Relaxed structures: Ti4MnRh3

In Ti4MnRh3, one Rh atom in 12 (next to 1 Mn, 5 Rh and 8 Ti) was replaced by Ru or Ir. All runs used one cell of 32 atoms, in which the atoms and the lattice relaxed.

Ti4MnRh3 (P4/mmm), relaxed in r2SCAN+SOC:
{"group": "P4/mmm", "cell": {"a": 2.985, "c": 12.789}, "sites": [["Mn", "1c", 0.5, 0.5, 0], ["Rh", "1d", 0.5, 0.5, 0.5], ["Rh", "2h", 0.5, 0.5, 0.2413], ["Ti", "2g", 0, 0, 0.1116], ["Ti", "2g", 0, 0, 0.3696]]}

Ti4MnRh3 (P4/mmm), relaxed in HSE06:
{"group": "P4/mmm", "cell": {"a": 2.958, "c": 12.939}, "sites": [["Mn", "1c", 0.5, 0.5, 0], ["Rh", "1d", 0.5, 0.5, 0.5], ["Rh", "2h", 0.5, 0.5, 0.2389], ["Ti", "2g", 0, 0, 0.11], ["Ti", "2g", 0, 0, 0.3678]]}

Ti4MnRh3 (P4/mmm), relaxed in HSEsol:
{"group": "P4/mmm", "cell": {"a": 2.933, "c": 12.838}, "sites": [["Mn", "1c", 0.5, 0.5, 0], ["Rh", "1d", 0.5, 0.5, 0.5], ["Rh", "2h", 0.5, 0.5, 0.2388], ["Ti", "2g", 0, 0, 0.1099], ["Ti", "2g", 0, 0, 0.3679]]}

Ru substituting for Rh (next to 1 Mn, 5 Rh and 8 Ti) in Ti4MnRh3 (P4/mmm), 1 in 12, relaxed in r2SCAN:
{"group": "I4mm", "cell": {"a": 6.129, "c": 24.287}, "sites": [["Mn", "2a", 0, 0, 0.2498], ["Mn", "2a", 0, 0, 0.7498], ["Mn", "4b", 0, 0.5, 0.2498], ["Rh", "2a", 0, 0, 0.1258], ["Rh", "2a", 0, 0, 0.5007], ["Rh", "2a", 0, 0, 0.6252], ["Rh", "2a", 0, 0, 0.8744], ["Rh", "2a", 0, 0, 0.9996], ["Rh", "4b", 0, 0.5, 0.0002], ["Rh", "4b", 0, 0.5, 0.1256], ["Rh", "4b", 0, 0.5, 0.3741], ["Ru", "2a", 0, 0, 0.375], ["Ti", "8c", 0.2488, 0.2488, 0.436], ["Ti", "8c", 0.2489, 0.2489, 0.308], ["Ti", "8c", 0.2497, 0.2497, 0.6923], ["Ti", "8c", 0.2497, 0.2497, 0.0638]]}

Ru substituting for Rh (next to 1 Mn, 5 Rh and 8 Ti) in Ti4MnRh3 (P4/mmm), 1 in 12, relaxed in PBEsol:
{"group": "I4mm", "cell": {"a": 6.068, "c": 24.264}, "sites": [["Mn", "2a", 0, 0, 0.25], ["Mn", "2a", 0, 0, 0.7498], ["Mn", "4b", 0, 0.5, 0.2499], ["Rh", "2a", 0, 0, 0.1266], ["Rh", "2a", 0, 0, 0.5006], ["Rh", "2a", 0, 0, 0.6257], ["Rh", "2a", 0, 0, 0.8737], ["Rh", "2a", 0, 0, 0.9993], ["Rh", "4b", 0, 0.5, 0.0001], ["Rh", "4b", 0, 0.5, 0.1264], ["Rh", "4b", 0, 0.5, 0.3734], ["Ru", "2a", 0, 0, 0.3745], ["Ti", "8c", 0.2486, 0.2486, 0.4358], ["Ti", "8c", 0.2489, 0.2489, 0.3078], ["Ti", "8c", 0.2494, 0.2494, 0.0638], ["Ti", "8c", 0.2496, 0.2496, 0.6925]]}

Ru substituting for Rh (next to 1 Mn, 5 Rh and 8 Ti) in Ti4MnRh3 (P4/mmm), 1 in 12, relaxed in r2SCAN+SOC:
{"group": "I4mm", "cell": {"a": 6.129, "c": 24.288}, "sites": [["Mn", "2a", 0, 0, 0.2498], ["Mn", "2a", 0, 0, 0.7498], ["Mn", "4b", 0, 0.5, 0.2498], ["Rh", "2a", 0, 0, 0.1258], ["Rh", "2a", 0, 0, 0.5008], ["Rh", "2a", 0, 0, 0.6252], ["Rh", "2a", 0, 0, 0.8744], ["Rh", "2a", 0, 0, 0.9996], ["Rh", "4b", 0, 0.5, 0.0002], ["Rh", "4b", 0, 0.5, 0.1256], ["Rh", "4b", 0, 0.5, 0.3741], ["Ru", "2a", 0, 0, 0.375], ["Ti", "8c", 0.2488, 0.2488, 0.4359], ["Ti", "8c", 0.2489, 0.2489, 0.308], ["Ti", "8c", 0.2496, 0.2496, 0.0638], ["Ti", "8c", 0.2497, 0.2497, 0.6923]]}

Ru substituting for Rh (next to 1 Mn, 5 Rh and 8 Ti) in Ti4MnRh3 (P4/mmm), 1 in 12, relaxed in HSE06:
{"group": "I4mm", "cell": {"a": 6.121, "c": 24.165}, "sites": [["Mn", "2a", 0, 0, 0.2498], ["Mn", "2a", 0, 0, 0.7499], ["Mn", "4b", 0, 0.5, 0.2498], ["Rh", "2a", 0, 0, 0.125], ["Rh", "2a", 0, 0, 0.5009], ["Rh", "2a", 0, 0, 0.6245], ["Rh", "2a", 0, 0, 0.8754], ["Rh", "2a", 0, 0, 0.9999], ["Rh", "4b", 0, 0.5, 0.0001], ["Rh", "4b", 0, 0.5, 0.1246], ["Rh", "4b", 0, 0.5, 0.375], ["Ru", "2a", 0, 0, 0.3755], ["Ti", "8c", 0.2489, 0.2489, 0.3078], ["Ti", "8c", 0.2489, 0.2489, 0.4359], ["Ti", "8c", 0.2497, 0.2497, 0.6925], ["Ti", "8c", 0.2498, 0.2498, 0.0638]]}

Ru substituting for Rh (next to 1 Mn, 5 Rh and 8 Ti) in Ti4MnRh3 (P4/mmm), 1 in 12, relaxed in HSEsol:
{"group": "I4mm", "cell": {"a": 6.071, "c": 23.972}, "sites": [["Mn", "2a", 0, 0, 0.2497], ["Mn", "2a", 0, 0, 0.7499], ["Mn", "4b", 0, 0.5, 0.2498], ["Rh", "2a", 0, 0, 0.125], ["Rh", "2a", 0, 0, 0.5008], ["Rh", "2a", 0, 0, 0.6247], ["Rh", "2a", 0, 0, 0.8753], ["Rh", "2a", 0, 0, 0.9999], ["Rh", "4b", 0, 0.5, 0.0004], ["Rh", "4b", 0, 0.5, 0.1247], ["Rh", "4b", 0, 0.5, 0.3749], ["Ru", "2a", 0, 0, 0.3754], ["Ti", "8c", 0.2489, 0.2489, 0.3077], ["Ti", "8c", 0.249, 0.249, 0.4359], ["Ti", "8c", 0.2497, 0.2497, 0.6925], ["Ti", "8c", 0.2499, 0.2499, 0.0638]]}

Ir substituting for Rh (next to 1 Mn, 5 Rh and 8 Ti) in Ti4MnRh3 (P4/mmm), 1 in 12, relaxed in r2SCAN:
{"group": "I4mm", "cell": {"a": 5.968, "c": 25.629}, "sites": [["Ir", "2a", 0, 0, 0.372], ["Mn", "2a", 0, 0, 0.2502], ["Mn", "2a", 0, 0, 0.7499], ["Mn", "4b", 0, 0.5, 0.2499], ["Rh", "2a", 0, 0, 0.0086], ["Rh", "2a", 0, 0, 0.1283], ["Rh", "2a", 0, 0, 0.4912], ["Rh", "2a", 0, 0, 0.6318], ["Rh", "2a", 0, 0, 0.8683], ["Rh", "4b", 0, 0.5, 0.0005], ["Rh", "4b", 0, 0.5, 0.1295], ["Rh", "4b", 0, 0.5, 0.3701], ["Ti", "8c", 0.2433, 0.2433, 0.5652], ["Ti", "8c", 0.2437, 0.2437, 0.9348], ["Ti", "8c", 0.2495, 0.2495, 0.1942], ["Ti", "8c", 0.2497, 0.2497, 0.3058]]}

Ir substituting for Rh (next to 1 Mn, 5 Rh and 8 Ti) in Ti4MnRh3 (P4/mmm), 1 in 12, relaxed in PBEsol:
{"group": "I4mm", "cell": {"a": 5.918, "c": 25.524}, "sites": [["Ir", "2a", 0, 0, 0.372], ["Mn", "2a", 0, 0, 0.2503], ["Mn", "2a", 0, 0, 0.7499], ["Mn", "4b", 0, 0.5, 0.2499], ["Rh", "2a", 0, 0, 0.0071], ["Rh", "2a", 0, 0, 0.1282], ["Rh", "2a", 0, 0, 0.4925], ["Rh", "2a", 0, 0, 0.632], ["Rh", "2a", 0, 0, 0.8684], ["Rh", "4b", 0, 0.5, 0.0001], ["Rh", "4b", 0, 0.5, 0.1297], ["Rh", "4b", 0, 0.5, 0.3701], ["Ti", "8c", 0.2437, 0.2437, 0.5652], ["Ti", "8c", 0.2442, 0.2442, 0.9348], ["Ti", "8c", 0.2494, 0.2494, 0.1943], ["Ti", "8c", 0.2497, 0.2497, 0.3057]]}

Ir substituting for Rh (next to 1 Mn, 5 Rh and 8 Ti) in Ti4MnRh3 (P4/mmm), 1 in 12, relaxed in r2SCAN+SOC:
{"group": "I4mm", "cell": {"a": 5.97, "c": 25.616}, "sites": [["Ir", "2a", 0, 0, 0.372], ["Mn", "2a", 0, 0, 0.2502], ["Mn", "2a", 0, 0, 0.7498], ["Mn", "4b", 0, 0.5, 0.2499], ["Rh", "2a", 0, 0, 0.0085], ["Rh", "2a", 0, 0, 0.1282], ["Rh", "2a", 0, 0, 0.4911], ["Rh", "2a", 0, 0, 0.6319], ["Rh", "2a", 0, 0, 0.8683], ["Rh", "4b", 0, 0.5, 0.0004], ["Rh", "4b", 0, 0.5, 0.1295], ["Rh", "4b", 0, 0.5, 0.3702], ["Ti", "8c", 0.2432, 0.2432, 0.5651], ["Ti", "8c", 0.2438, 0.2438, 0.9349], ["Ti", "8c", 0.2495, 0.2495, 0.1942], ["Ti", "8c", 0.2497, 0.2497, 0.3058]]}

Ir substituting for Rh (next to 1 Mn, 5 Rh and 8 Ti) in Ti4MnRh3 (P4/mmm), 1 in 12, relaxed in HSE06:
{"group": "I4mm", "cell": {"a": 5.943, "c": 25.756}, "sites": [["Ir", "2a", 0, 0, 0.3702], ["Mn", "2a", 0, 0, 0.249], ["Mn", "2a", 0, 0, 0.7485], ["Mn", "4b", 0, 0.5, 0.2485], ["Rh", "2a", 0, 0, 0.0107], ["Rh", "2a", 0, 0, 0.1284], ["Rh", "2a", 0, 0, 0.486], ["Rh", "2a", 0, 0, 0.6314], ["Rh", "2a", 0, 0, 0.8655], ["Rh", "4b", 0, 0.5, 0.0101], ["Rh", "4b", 0, 0.5, 0.1299], ["Rh", "4b", 0, 0.5, 0.368], ["Ti", "8c", 0.2421, 0.2421, 0.5657], ["Ti", "8c", 0.2427, 0.2427, 0.9346], ["Ti", "8c", 0.2495, 0.2495, 0.3048], ["Ti", "8c", 0.2498, 0.2498, 0.1943]]}
